TaMo2 (Cmcm)

The starting structure is that of Mo (Im-3m), with 1/3 of the Mo replaced by Ta in one ordered arrangement.

How was it computed?
The geometry is from PBEsol (VASP, 450 eV cutoff) under symmetry constraints. Values from the machine-learned potential MACE-MPA-0 follow a separate relaxation.

Computing times, on virtual CPUs of a shared server
Method | k-points | One run
PBEsol (VASP) | 11×8×11 | 3.7 min on 1 CPU
MACE-MPA-0 | n/a | under 1 s on 1 CPU
One run is the wall time to compute the 6-atom cell from scratch, at fixed geometry with those k-points, plus any analysis of its bands, orbitals and charges, which differs between methods.

The density of states is a broadened average over interpolated bands, and can be 20% or more from the value at the Fermi level itself.

What does the calculation predict?
Property | PBEsol | MACE-MPA-0
Formation energy (eV/atom) | −0.163 | −0.160
Volume per atom (Å³) | 16.02 | 16.43
Bulk modulus (GPa) | 260 | 303
Density of states at E_F (states/eV per atom) | 0.45 | n/a
Shear modulus (GPa) | 114 | 109
Highest phonon at Γ (cm⁻¹) | 250 | 231

It has no band gap in PBEsol, and the states at the Fermi level are mainly Mo d and Ta d.

What is known of its stability?
At 0 K, PBEsol finds no imaginary vibration at the zone centre.

Where are the atoms?
data_TaMo2
_symmetry_space_group_name_H-M 'Cmcm'
_symmetry_Int_Tables_number 63
_cell_length_a 3.169
_cell_length_b 13.529
_cell_length_c 4.482
_cell_angle_alpha 90
_cell_angle_beta 90
_cell_angle_gamma 90
loop_
_atom_site_label
_atom_site_fract_x
_atom_site_fract_y
_atom_site_fract_z
Mo1 0 0.2469 0.75
Mo2 0 0.4134 0.25
Ta1 0 0.083 0.25